Hexagonal Mg4Ta2O9 from first principles

This crystal was derived from Ba4Ta2O9 (P63/m) by replacing Ba by Mg.

We optimised the atoms and lattice with plane-wave r2SCAN in our DFT code, keeping the symmetry. We then ran the hybrid HSE06 (VASP) on the result. For comparison we relaxed it with PBEsol (our DFT code).

Computing times, on virtual CPUs of a shared AMD EPYC server
Method | k-points | One run
r2SCAN (our DFT code) | 5×5×2 | 64 s on 1 CPU
PBEsol (our DFT code) | 5×5×2 | 34 s on 1 CPU
r2SCAN+D3(BJ)-ATM (our DFT code) | 5×5×2 | 33 s on 1 CPU
HSE06 (VASP) | 3×3×1 | not given
r2SCAN50 (our DFT code) | 3×3×1 | 72 s on 2 CPUs
HSE06+BSE (VASP) | 5×5×2 | not given
One run is the wall time to compute the 30-atom cell from scratch, at fixed geometry with those k-points, plus any analysis of its bands, orbitals and charges, which differs between methods. The time of a method with +BSE in its name includes its semilocal bands and screening, but not the run whose gap it borrows.

A machine-learned potential finds that this structure, once disturbed, distorts and gains at least 13 meV per atom.

data_Mg4Ta2O9
_symmetry_space_group_name_H-M 'P63/m'
_symmetry_Int_Tables_number 176
_cell_length_a 5.222
_cell_length_b 5.222
_cell_length_c 14.072
_cell_angle_alpha 90
_cell_angle_beta 90
_cell_angle_gamma 120
loop_
_atom_site_label
_atom_site_fract_x
_atom_site_fract_y
_atom_site_fract_z
O1 0.3915 0.0169 0.25
O2 0.3275 0.3143 0.09
Mg1 0 0 0.25
Mg2 0 0 0
Mg3 0.3333 0.6667 0.1497
Ta1 0.6667 0.3333 0.1405

At 0 K, r2SCAN finds it unstable, with imaginary vibration at the zone centre (down to 149i cm⁻¹).

Method | Band gap (eV) | Formation energy (eV/atom) | Volume per atom (Å³) | Bulk modulus (GPa)
r2SCAN | 4.95 | −3.019 | 11.08 | n/a
HSE06 | 5.96 | n/a | n/a | n/a
PBEsol | 4.33 | −2.818 | 11.09 | 127

In r2SCAN the gap is nearly direct; the valence edge is mainly O p. r2SCAN50 typically makes a semiconductor's gap 2.2 eV too wide. The hybrid r2SCAN50 in our DFT code disagrees on the band gap, giving 9.39 eV. Excitons were added by the Bethe-Salpeter equation (HSE06+BSE, in VASP), on PBEsol bands moved rigidly to the gap of HSE06. In tests, such excitons' binding energies lay up to 35% above those of published calculations. The ions are held still. In a polar crystal their screening weakens the real binding, at times severalfold if it is well under 1 eV. The equation's k-mesh and limited bands can put its refractive index 5% off, or 10% near the absorption edge. HSE06's gap is often 1 to 3 eV too narrow in a wide-gap crystal, and about 1 eV in a thin film, which puts the excitons too low by as much, and an index up to 15% too high. In HSE06+BSE, the lowest direct exciton's binding energy is 0.95 eV, the lowest bright exciton's energy is 5.30 eV and the mean refractive index at 589 nm is 1.99. The binding energy counts from the smallest direct gap, and that exciton is dark or weak.

A sample of this composition has been made, with a cell that fits P-3c1 (quoted by Li et al., 2015).